Relaxed structures: HfIrCoAl

In HfIrCoAl, every Hf atom was replaced by Sc, Ti, Zr or Nb. Each began in the structure of HfIrCoAl, and the atoms and the lattice relaxed within its symmetry.

HfIrCoAl (F-43m), spin-polarized, relaxed in LDA (GPAW):
{"group": "F-43m", "cell": {"a": 6.093}, "sites": [["Al", "4b", 0, 0, 0.5], ["Co", "4c", 0.25, 0.25, 0.25], ["Hf", "4a", 0, 0, 0], ["Ir", "4d", 0.25, 0.25, 0.75]]}

HfIrCoAl (F-43m), spin-polarized, relaxed in r2SCAN-L (VASP):
{"group": "F-43m", "cell": {"a": 6.197}, "sites": [["Al", "4b", 0, 0, 0.5], ["Co", "4c", 0.25, 0.25, 0.25], ["Hf", "4a", 0, 0, 0], ["Ir", "4d", 0.25, 0.25, 0.75]]}

HfIrCoAl (F-43m), spin-polarized, relaxed in HSE06 (our DFT code):
{"group": "F-43m", "cell": {"a": 6.214}, "sites": [["Al", "4b", 0, 0, 0.5], ["Co", "4c", 0.25, 0.25, 0.25], ["Hf", "4a", 0, 0, 0], ["Ir", "4d", 0.25, 0.25, 0.75]]}

ScIrCoAl (F-43m), relaxed in PBEsol (our DFT code):
{"group": "F-43m", "cell": {"a": 6.057}, "sites": [["Al", "4b", 0, 0, 0.5], ["Co", "4c", 0.25, 0.25, 0.25], ["Ir", "4d", 0.25, 0.25, 0.75], ["Sc", "4a", 0, 0, 0]]}

ScIrCoAl (F-43m), relaxed in LDA (GPAW):
{"group": "F-43m", "cell": {"a": 6.004}, "sites": [["Al", "4b", 0, 0, 0.5], ["Co", "4c", 0.25, 0.25, 0.25], ["Ir", "4d", 0.25, 0.25, 0.75], ["Sc", "4a", 0, 0, 0]]}

ScIrCoAl (F-43m), relaxed in r2SCAN-L (VASP):
{"group": "F-43m", "cell": {"a": 6.102}, "sites": [["Al", "4b", 0, 0, 0.5], ["Co", "4c", 0.25, 0.25, 0.25], ["Ir", "4d", 0.25, 0.25, 0.75], ["Sc", "4a", 0, 0, 0]]}

ScIrCoAl (F-43m), relaxed in HSE06 (our DFT code):
{"group": "F-43m", "cell": {"a": 6.074}, "sites": [["Al", "4b", 0, 0, 0.5], ["Co", "4c", 0.25, 0.25, 0.25], ["Ir", "4d", 0.25, 0.25, 0.75], ["Sc", "4a", 0, 0, 0]]}

TiIrCoAl (F-43m), spin-polarized, relaxed in r2SCAN-L (VASP):
{"group": "F-43m", "cell": {"a": 6.003}, "sites": [["Al", "4b", 0, 0, 0.5], ["Co", "4c", 0.25, 0.25, 0.25], ["Ir", "4d", 0.25, 0.25, 0.75], ["Ti", "4a", 0, 0, 0]]}

NbIrCoAl (F-43m), spin-polarized, relaxed in PBEsol (our DFT code):
{"group": "F-43m", "cell": {"a": 6.087}, "sites": [["Al", "4b", 0, 0, 0.5], ["Co", "4c", 0.25, 0.25, 0.25], ["Ir", "4d", 0.25, 0.25, 0.75], ["Nb", "4a", 0, 0, 0]]}

NbIrCoAl (F-43m), spin-polarized, relaxed in LDA (GPAW):
{"group": "F-43m", "cell": {"a": 6.032}, "sites": [["Al", "4b", 0, 0, 0.5], ["Co", "4c", 0.25, 0.25, 0.25], ["Ir", "4d", 0.25, 0.25, 0.75], ["Nb", "4a", 0, 0, 0]]}

NbIrCoAl (F-43m), spin-polarized, relaxed in r2SCAN-L (VASP):
{"group": "F-43m", "cell": {"a": 6.14}, "sites": [["Al", "4b", 0, 0, 0.5], ["Co", "4c", 0.25, 0.25, 0.25], ["Ir", "4d", 0.25, 0.25, 0.75], ["Nb", "4a", 0, 0, 0]]}

NbIrCoAl (F-43m), spin-polarized, relaxed in HSE06 (our DFT code):
{"group": "F-43m", "cell": {"a": 6.124}, "sites": [["Al", "4b", 0, 0, 0.5], ["Co", "4c", 0.25, 0.25, 0.25], ["Ir", "4d", 0.25, 0.25, 0.75], ["Nb", "4a", 0, 0, 0]]}

TiIrCoAl (F-43m), held on the lattice of HfIrCoAl, spin-polarized, relaxed in r2SCAN (our DFT code):
{"group": "F-43m", "cell": {"a": 6.189}, "sites": [["Al", "4b", 0, 0, 0.5], ["Co", "4c", 0.25, 0.25, 0.25], ["Ir", "4d", 0.25, 0.25, 0.75], ["Ti", "4a", 0, 0, 0]]}

TiIrCoAl (F-43m), held on the lattice of HfIrCoAl, spin-polarized, relaxed in PBEsol (our DFT code):
{"group": "F-43m", "cell": {"a": 6.147}, "sites": [["Al", "4b", 0, 0, 0.5], ["Co", "4c", 0.25, 0.25, 0.25], ["Ir", "4d", 0.25, 0.25, 0.75], ["Ti", "4a", 0, 0, 0]]}

TiIrCoAl (F-43m), held on the lattice of HfIrCoAl, spin-polarized, relaxed in LDA (GPAW):
{"group": "F-43m", "cell": {"a": 6.093}, "sites": [["Al", "4b", 0, 0, 0.5], ["Co", "4c", 0.25, 0.25, 0.25], ["Ir", "4d", 0.25, 0.25, 0.75], ["Ti", "4a", 0, 0, 0]]}

TiIrCoAl (F-43m), held on the lattice of HfIrCoAl, spin-polarized, relaxed in r2SCAN-L (VASP):
{"group": "F-43m", "cell": {"a": 6.197}, "sites": [["Al", "4b", 0, 0, 0.5], ["Co", "4c", 0.25, 0.25, 0.25], ["Ir", "4d", 0.25, 0.25, 0.75], ["Ti", "4a", 0, 0, 0]]}

TiIrCoAl (F-43m), held on the lattice of HfIrCoAl, spin-polarized, relaxed in HSE06 (our DFT code):
{"group": "F-43m", "cell": {"a": 6.214}, "sites": [["Al", "4b", 0, 0, 0.5], ["Co", "4c", 0.25, 0.25, 0.25], ["Ir", "4d", 0.25, 0.25, 0.75], ["Ti", "4a", 0, 0, 0]]}
